Trigonal Al6PAs5 from first principles

Al6PAs5 was built from Ga6PAs5 (P3m1; itself made from GaAs by substitution) by replacing Ga by Al.

The geometry is from PBE (VASP, 450 eV cutoff) under symmetry constraints. Single-point runs followed with the hybrid HSE06@PBE (GPAW). Values from the machine-learned potential MACE-MPA-0 follow a separate relaxation.

Computing times, on virtual CPUs of a shared server
Method | k-points | One run
PBE (VASP) | 8×8×2 | not given
HSE06@PBE (GPAW) | 4×4×1 | 63 s on 2 CPUs
MACE-MPA-0 | n/a | under 1 s on 1 CPU
One run is the wall time to compute the 12-atom cell from scratch, at fixed geometry with those k-points, plus any analysis of its bands, orbitals and charges, which differs between methods.

The formation energy's elemental references include orthorhombic P.

The crystal is trigonal (P3m1). Its primitive cell in POSCAR format:
Al6PAs5
1.0
4.0174 0 0
-2.0087 3.4792 0
0 0 19.8088
P Al As
1 6 5
Direct
0.3333 0.6667 0.1252
0.3333 0.6667 0.3308
0.6667 0.3333 0.1624
0.3333 0.6667 0.6674
0.6667 0.3333 0.4991
0.3333 0.6667 0.0042
0.6667 0.3333 0.8357
0.6667 0.3333 0.2881
0.3333 0.6667 0.4564
0.6667 0.3333 0.6247
0.3333 0.6667 0.793
0.6667 0.3333 0.9612

Property | Method and value
Band gap (eV) | PBE gives 1.63, HSE06@PBE gives 2.31
Formation energy (eV/atom) | PBE gives −0.502, MACE-MPA-0 gives −0.505
Volume per atom (Å³) | PBE gives 23.07, MACE-MPA-0 gives 23.03
Bulk modulus (GPa) | MACE-MPA-0 gives 86
Harmonic-mean hole mass (m_e) | PBE gives 0.30

In PBE the gap is nearly direct; the valence edge is mainly As p.

At 0 K, MACE-MPA-0 finds no imaginary vibration in a supercell of 48 atoms.